Relaxed structures: Ru2GeSi

Films of Ru2GeSi with (110) faces were cut to different thicknesses. Each has the bulk's composition, and bare surfaces. The in-plane lattice was held at the bulk's, and all atoms relaxed.

Ru2GeSi (Fm-3m), relaxed in r2SCAN+SOC:
{"group": "Fm-3m", "cell": {"a": 5.926}, "sites": [["Ge", "4a", 0, 0, 0], ["Ru", "8c", 0.25, 0.25, 0.25], ["Si", "4b", 0, 0, 0.5]]}

The (110) surface of Ru2GeSi (Fm-3m), 4.2 Å film, relaxed in r2SCAN:
8
Lattice="4.1899 0 0 0 5.9254 0 0 0 15.0907" pbc="T T F"
Ge 2.095 2.963 6.369
Si 2.095 0 6.639
Ru 0 1.46 6.554
Ru 0 4.466 6.554
Ru 2.095 1.503 8.537
Si 0 2.963 8.451
Ru 2.095 4.422 8.537
Ge 0 0 8.721

The (110) surface of Ru2GeSi (Fm-3m), 4.2 Å film, relaxed in PBEsol:
8
Lattice="4.1814 0 0 0 5.9134 0 0 0 15.0907" pbc="T T F"
Ge 2.091 2.957 6.358
Si 2.091 0 6.623
Ru 0 1.457 6.559
Ru 0 4.456 6.559
Ru 2.091 1.5 8.532
Si 0 2.957 8.468
Ru 2.091 4.414 8.532
Ge 0 0 8.733

The (110) surface of Ru2GeSi (Fm-3m), 4.2 Å film, relaxed in r2SCAN+SOC:
8
Lattice="4.19 0 0 0 5.9256 0 0 0 15.0907" pbc="T T F"
Ge 2.095 2.963 6.368
Si 2.095 0 6.639
Ru 0 1.46 6.553
Ru 0 4.466 6.553
Ru 2.095 1.503 8.538
Si 0 2.963 8.452
Ru 2.095 4.422 8.538
Ge 0 0 8.723

The (110) surface of Ru2GeSi (Fm-3m), 6.3 Å film, relaxed in r2SCAN:
12
Lattice="4.1899 0 0 0 5.9254 0 0 0 17.1814" pbc="T T F"
Ge 2.095 2.963 6.279
Si 2.095 0 6.595
Ru 0 1.488 6.611
Ru 0 4.437 6.611
Ge 0 0 8.591
Ru 2.095 1.51 8.591
Si 0 2.963 8.591
Ru 2.095 4.415 8.591
Si 2.095 0 10.586
Ru 0 1.488 10.571
Ru 0 4.437 10.571
Ge 2.095 2.963 10.903

The (110) surface of Ru2GeSi (Fm-3m), 6.3 Å film, relaxed in PBEsol:
12
Lattice="4.1814 0 0 0 5.9134 0 0 0 17.1814" pbc="T T F"
Ge 2.091 2.957 6.29
Si 2.091 0 6.585
Ru 0 1.486 6.615
Ru 0 4.428 6.615
Ge 0 0 8.591
Ru 2.091 1.507 8.591
Si 0 2.957 8.591
Ru 2.091 4.407 8.591
Si 2.091 0 10.597
Ru 0 1.486 10.566
Ru 0 4.428 10.566
Ge 2.091 2.957 10.892

The (110) surface of Ru2GeSi (Fm-3m), 6.3 Å film, relaxed in r2SCAN+SOC:
12
Lattice="4.19 0 0 0 5.9256 0 0 0 17.1814" pbc="T T F"
Ge 2.095 2.963 6.277
Si 2.095 0 6.595
Ru 0 1.489 6.61
Ru 0 4.437 6.61
Ge 0 0 8.591
Ru 2.095 1.51 8.591
Si 0 2.963 8.591
Ru 2.095 4.416 8.591
Si 2.095 0 10.586
Ru 0 1.489 10.571
Ru 0 4.437 10.571
Ge 2.095 2.963 10.904

The (110) surface of Ru2GeSi (Fm-3m), 8.4 Å film, relaxed in r2SCAN:
16
Lattice="4.1899 0 0 0 5.9254 0 0 0 19.2721" pbc="T T F"
Ge 2.095 2.963 6.289
Si 2.095 0 6.568
Ru 0 1.491 6.594
Ru 0 4.434 6.594
Ge 0 0 8.566
Ru 2.095 1.491 8.631
Si 0 2.963 8.554
Ru 2.095 4.435 8.631
Ru 0 1.472 10.641
Ru 0 4.453 10.641
Si 2.095 0 10.718
Ge 2.095 2.963 10.707
Ru 2.095 1.471 12.678
Si 0 2.963 12.704
Ru 2.095 4.454 12.678
Ge 0 0 12.983

The (110) surface of Ru2GeSi (Fm-3m), 8.4 Å film, relaxed in PBEsol:
16
Lattice="4.1814 0 0 0 5.9134 0 0 0 19.2721" pbc="T T F"
Ge 2.091 2.957 6.301
Si 2.091 0 6.56
Ru 0 1.488 6.6
Ru 0 4.426 6.6
Ge 0 0 8.572
Ru 2.091 1.487 8.632
Si 0 2.957 8.559
Ru 2.091 4.426 8.632
Ru 0 1.47 10.64
Ru 0 4.444 10.64
Si 2.091 0 10.713
Ge 2.091 2.957 10.7
Ru 2.091 1.469 12.673
Si 0 2.957 12.712
Ru 2.091 4.444 12.673
Ge 0 0 12.971

The (110) surface of Ru2GeSi (Fm-3m), 8.4 Å film, relaxed in r2SCAN+SOC:
16
Lattice="4.19 0 0 0 5.9256 0 0 0 19.2721" pbc="T T F"
Ge 2.095 2.963 6.289
Si 2.095 0 6.568
Ru 0 1.491 6.594
Ru 0 4.434 6.594
Ge 0 0 8.565
Ru 2.095 1.491 8.631
Si 0 2.963 8.555
Ru 2.095 4.435 8.631
Ru 0 1.472 10.641
Ru 0 4.453 10.641
Si 2.095 0 10.717
Ge 2.095 2.963 10.707
Ru 2.095 1.471 12.678
Si 0 2.963 12.704
Ru 2.095 4.454 12.678
Ge 0 0 12.983
